Relaxed structures: TiGeO4

Biaxial strain was applied to TiGeO4 in the (001) plane. Positive strain is tensile. Indices refer to the conventional cell of the ordered crystal (I-4m2). The atoms and the rest of the lattice relaxed, so that the only stress is the imposed one.

TiGeO4 (I-4m2), relaxed in PBEsol (VASP):
{"group": "I-4m2", "cell": {"a": 3.701, "c": 9.687}, "sites": [["Ge", "2a", 0, 0, 0], ["O", "4e", 0, 0, 0.196], ["O", "4f", 0, 0.5, 0.043], ["Ti", "2c", 0, 0.5, 0.25]]}

TiGeO4 (I-4m2), relaxed in rev-vdW-DF2 (CP2K):
{"group": "I-4m2", "cell": {"a": 3.737, "c": 9.755}, "sites": [["Ge", "2a", 0, 0, 0], ["O", "4e", 0, 0, 0.1971], ["O", "4f", 0, 0.5, 0.0442], ["Ti", "2c", 0, 0.5, 0.25]]}

TiGeO4 (I-4m2), -2.4% biaxial strain in the (001) plane, relaxed in PBEsol (VASP):
{"group": "I-4m2", "cell": {"a": 3.613, "c": 9.976}, "sites": [["Ge", "2a", 0, 0, 0], ["O", "4e", 0, 0, 0.1932], ["O", "4f", 0, 0.5, 0.0459], ["Ti", "2c", 0, 0.5, 0.25]]}

TiGeO4 (I-4m2), -2.4% biaxial strain in the (001) plane, relaxed in rev-vdW-DF2 (CP2K):
{"group": "I-4m2", "cell": {"a": 3.647, "c": 10.057}, "sites": [["Ge", "2a", 0, 0, 0], ["O", "4e", 0, 0, 0.1944], ["O", "4f", 0, 0.5, 0.0472], ["Ti", "2c", 0, 0.5, 0.25]]}

TiGeO4 (I-4m2), -1.2% biaxial strain in the (001) plane, relaxed in PBEsol (VASP):
{"group": "I-4m2", "cell": {"a": 3.657, "c": 9.826}, "sites": [["Ge", "2a", 0, 0, 0], ["O", "4e", 0, 0, 0.1946], ["O", "4f", 0, 0.5, 0.0444], ["Ti", "2c", 0, 0.5, 0.25]]}

TiGeO4 (I-4m2), -1.2% biaxial strain in the (001) plane, relaxed in rev-vdW-DF2 (CP2K):
{"group": "I-4m2", "cell": {"a": 3.692, "c": 9.902}, "sites": [["Ge", "2a", 0, 0, 0], ["O", "4e", 0, 0, 0.1957], ["O", "4f", 0, 0.5, 0.0457], ["Ti", "2c", 0, 0.5, 0.25]]}

TiGeO4 (I-4m2), +1.2% biaxial strain in the (001) plane, relaxed in PBEsol (VASP):
{"group": "I-4m2", "cell": {"a": 3.746, "c": 9.558}, "sites": [["Ge", "2a", 0, 0, 0], ["O", "4e", 0, 0, 0.1973], ["O", "4f", 0, 0.5, 0.0418], ["Ti", "2c", 0, 0.5, 0.25]]}

TiGeO4 (I-4m2), +1.2% biaxial strain in the (001) plane, relaxed in rev-vdW-DF2 (CP2K):
{"group": "I-4m2", "cell": {"a": 3.782, "c": 9.618}, "sites": [["Ge", "2a", 0, 0, 0], ["O", "4e", 0, 0, 0.1985], ["O", "4f", 0, 0.5, 0.0428], ["Ti", "2c", 0, 0.5, 0.25]]}

TiGeO4 (I-4m2), +2.4% biaxial strain in the (001) plane, relaxed in PBEsol (VASP):
{"group": "I-4m2", "cell": {"a": 3.79, "c": 9.436}, "sites": [["Ge", "2a", 0, 0, 0], ["O", "4e", 0, 0, 0.1987], ["O", "4f", 0, 0.5, 0.0406], ["Ti", "2c", 0, 0.5, 0.25]]}

TiGeO4 (I-4m2), +2.4% biaxial strain in the (001) plane, relaxed in rev-vdW-DF2 (CP2K):
{"group": "I-4m2", "cell": {"a": 3.826, "c": 9.495}, "sites": [["Ge", "2a", 0, 0, 0], ["O", "4e", 0, 0, 0.1997], ["O", "4f", 0, 0.5, 0.0416], ["Ti", "2c", 0, 0.5, 0.25]]}

TiGeO4 (I-4m2), +2.4% biaxial strain in the (001) plane, other dimensions held, relaxed in PBEsol (VASP):
{"group": "I-4m2", "cell": {"a": 3.79, "c": 9.687}, "sites": [["Ge", "2a", 0, 0, 0], ["O", "4e", 0, 0, 0.1959], ["O", "4f", 0, 0.5, 0.0438], ["Ti", "2c", 0, 0.5, 0.25]]}

TiGeO4 (I-4m2), +2.4% biaxial strain in the (001) plane, other dimensions held, relaxed in rev-vdW-DF2 (CP2K):
{"group": "I-4m2", "cell": {"a": 3.826, "c": 9.756}, "sites": [["Ge", "2a", 0, 0, 0], ["O", "4e", 0, 0, 0.1972], ["O", "4f", 0, 0.5, 0.045], ["Ti", "2c", 0, 0.5, 0.25]]}
